Computed properties of CdSnZnO3 (P21/m)

The starting structure is that of SnO (P4/nmm), with 1/3 of the Sn replaced by Cd and 1/3 of the Sn replaced by Zn in one ordered arrangement.

How was it computed?
HSE06: hybrid DFT (our DFT code), gave the structure
r2SCAN: meta-GGA DFT (our DFT code), relaxed for itself
PBEsol+U: plane-wave DFT (VASP; U = 5 eV on Zn d), at the HSE06 geometry

Computing times, on virtual CPUs of a shared AMD EPYC server
Method | k-points | One run
HSE06 (our DFT code) | 5×6×4 | 78 s on 4 CPUs
HSE06 (VASP) | 3×4×2 | not given
r2SCAN (our DFT code) | 5×6×4 | 70 s on 1 CPU
PBEsol+U (VASP) | 5×6×4 | not given
TM (VASP) | 5×6×4 | not given
r2SCAN+D3(BJ) (our DFT code) | 5×6×4 | 62 s on 2 CPUs
HISS (our DFT code) | 3×4×2 | 67 s on 1 CPU
One run is the wall time to compute the 12-atom cell from scratch, at fixed geometry with those k-points, plus any analysis of its bands, orbitals and charges, which differs between methods. Semilocal runs correct the energies, forces and stresses of HSE06 (VASP) and HISS (our DFT code) for a coarse k-mesh, and a single run's time leaves them out.

What does the calculation predict?
Band gap (eV): HSE06 gives 1.67, r2SCAN gives 0.97, PBEsol+U gives 0.71
Formation energy (eV/atom): HSE06 gives −1.205, r2SCAN gives −1.349
Volume per atom (Å³): HSE06 gives 14.18, r2SCAN gives 13.97
Harmonic-mean electron mass (m_e): r2SCAN gives 0.420

In HSE06 the gap is indirect; the conduction edge is mainly Cd s. The hybrid HISS in our DFT code disagrees on the band gap, giving 2.19 eV.

What is known of its stability?
At 0 K, PBEsol in our DFT code finds no imaginary vibration at the zone centre.

Where are the atoms?
data_CdSnZnO3
_symmetry_space_group_name_H-M 'P21/m'
_symmetry_Int_Tables_number 11
_cell_length_a 5.251
_cell_length_b 4.225
_cell_length_c 7.672
_cell_angle_alpha 90
_cell_angle_beta 90.2
_cell_angle_gamma 90
loop_
_atom_site_label
_atom_site_fract_x
_atom_site_fract_y
_atom_site_fract_z
O1 0.8116 0.25 0.2494
O2 0.3016 0.25 0.4621
O3 0.2701 0.75 0.2456
Zn1 0.6936 0.25 0.4933
Cd1 0.3186 0.25 0.8498
Sn1 0.1935 0.25 0.2059

Zn has 5 O at 1.97 to 2.14 Å; Cd has 3 O at 2.28 to 2.35 Å; Sn has 4 O at 2.03 to 2.17 Å.